Computed properties of NaCd2Ga (F-43m)

This crystal was derived from NaCd3 (Fm-3m) by replacing 33.3% of the Cd by Ga in an ordered pattern.

Method
GPAW relaxed the cell in PBE, with GPAW's PBE PAW data sets, plane waves to 550 eV, Gaussian smearing of 0.1 eV. A copy was also relaxed with PBE+D3+SOC (VASP), the machine-learned potential MACE-MPA-0 and r2SCAN+D4 (VASP).

Computing times, on virtual CPUs of a shared server
Method | k-points | One run
PBE (GPAW) | 10×10×10 | 56 s on 2 CPUs
PBE+D3+SOC (VASP) | 10×10×10 | not given
r2SCAN+D4 (VASP) | 10×10×10 | not given
MACE-MPA-0 | n/a | under 1 s on 1 CPU
One run is the wall time to compute the 4-atom cell from scratch, at fixed geometry with those k-points, plus any analysis of its bands, orbitals and charges, which differs between methods.

A machine-learned potential finds that this structure, once disturbed, distorts and gains at least 22 meV per atom. The density of states is a broadened average over interpolated bands, and can be 20% or more from the value at the Fermi level itself. The orbitals' densities at the program's own Fermi level add up to more than the PBE density of states. Two such values in three are over 10% too low, and some by half.

Properties
Property | PBE | PBE+D3+SOC | MACE-MPA-0 | r2SCAN+D4
Formation energy (eV/atom) | −0.037 | n/a | −0.052 | −0.014
Volume per atom (Å³) | 22.35 | 21.79 | 22.63 | 20.70
Bulk modulus (GPa) | 32 | n/a | 29 | n/a
Density of states within 0.4 eV of E_F (states/eV per atom) | 0.34 | 0.33 | n/a | 0.30
Shear modulus (GPa) | 7 | n/a | 8 | n/a

It has no band gap in PBE.

Stability
At 0 K, PBE finds no imaginary vibration at the zone centre, though MACE-MPA-0 finds a vibration that is very soft or unstable.

Structure
The crystal is cubic, F-43m (No. 216), with a = 7.098 Å. Its sites are Na 4a (0, 0, 0); Ga 4d (1/4, 1/4, 3/4); Cd 4c (1/4, 1/4, 1/4), 4b (0, 0, 1/2).